Magnetic moments of LuMn4Cu3O12 (Im-3)

The starting structure is Materials Project mp-1105980. With the Lu_3 pseudopotential, Lu's bonds to O and F come out up to about 1% shorter than in all-electron runs with the same functional, and volumes up to 4% smaller.

Method
VASP relaxed the atoms and the lattice in PBE+U, with PBE PAW potentials (O, Mn_pv, Cu, Lu_3), a 520 eV cutoff, Gaussian smearing of 0.05 eV, U = 3.9 eV on Mn d and 5×5×5 k-points along the computed cell's own vectors. r2SCAN was run once at that geometry, with no U, from the same starting spins. The spins are collinear and spin–orbit coupling is left out, so no moment has an orbital part. An atom's moment is the part within a sphere round it, so the atoms' moments needn't add up to the cell's. In a test, such moments on V to Ni lay typically 0.2 to 0.4 μB from measured ordered moments. In a test, a search of spin orders like the one below ended with antiparallel spins for three in four known antiferromagnets, and with parallel ones for seven in eight ferromagnets.

Computing times, on virtual CPUs of a shared server
Method | k-points | Work | Runs | Total CPU time
PBE+U (VASP) | 5×5×5 | 1 cell of 20 atoms, relaxed | 5 | 3.7 h
r2SCAN (VASP) | 5×5×5 | 1 cell of 20 atoms, fixed geometry | 1 | 30 min
A total includes any relaxation, mostly from another method's geometry, and further runs for band edges, spin states, other properties or references, whose cells and meshes can differ.

In a metal, r2SCAN tends to overstate moments. The PBE+U formation energy is against the pure elements, each relaxed by the same method but with no U on Mn. It includes the fitted corrections of Wang et al. (2021) that the Materials Project uses: −0.687 eV for each O and −1.668 eV for each Mn. In a test on known compounds, such values lay typically 0.05 eV per atom from measured enthalpies, and over 0.18 in one case of ten. It doesn't show whether the crystal is stable against other compounds.

Structure
The crystal is cubic (Im-3). Its 20-atom cell in POSCAR format:
LuMn4Cu3O12
1.0
-3.6942 3.6942 3.6942
3.6942 -3.6942 3.6942
3.6942 3.6942 -3.6942
O Mn Cu Lu
12 4 3 1
Direct
0.1691 0.8694 0.7002
0.8309 0.1306 0.2998
0.8309 0.5311 0.7002
0.1691 0.4689 0.2998
0.8694 0.7002 0.1691
0.1306 0.2998 0.8309
0.5311 0.7002 0.8309
0.4689 0.2998 0.1691
0.7002 0.1691 0.8694
0.2998 0.8309 0.1306
0.7002 0.8309 0.5311
0.2998 0.1691 0.4689
0 0 0.5
0.5 0 0
0 0.5 0
0.5 0.5 0.5
0.5 0 0.5
0 0.5 0.5
0.5 0.5 0
0 0 0

Spin moments in μB, in the same order of atoms:
PBE+U: −0.02 −0.02 −0.02 −0.02 −0.02 −0.02 −0.02 −0.02 −0.02 −0.02 −0.02 −0.02 3.68 3.68 3.68 3.68 0.37 0.37 0.37 0.02
r2SCAN: 0.05 0.05 0.05 0.05 0.05 0.05 0.05 0.05 0.05 0.05 0.05 0.05 3.32 3.32 3.32 3.32 0.57 0.57 0.57 0.01

Results
Property | Method and value
Net spin moment of the 20-atom cell | PBE+U gives 15.99 μB, r2SCAN gives 16.00 μB
Formation energy | PBE+U gives −1.834 eV/atom
Volume | PBE+U gives 10.08 Å³ per atom

In PBE+U the state given has parallel spins, and no gap or one of under 0.1 eV. Its spins started with sizes of 5 μB on Mn and 1 μB on Cu. The crystal was first relaxed from a start with parallel spins, and two other patterns of signs were then tried at that geometry. The first state is the one given. The nearest other had parallel spins, with a net moment of 12.73 μB for this cell, and lay within 1 meV per atom of Cu or Mn of it, above or below. So small a difference leaves the true order open. The relaxation kept the symmetry of the atoms and their starting spins. Any distortions of under 0.02 Å were then averaged out.

Experiment
The measured lattice constant a is 7.2409 Å at 295 K (Sánchez-Benítez et al., 2010), while PBE+U gives 7.388 Å.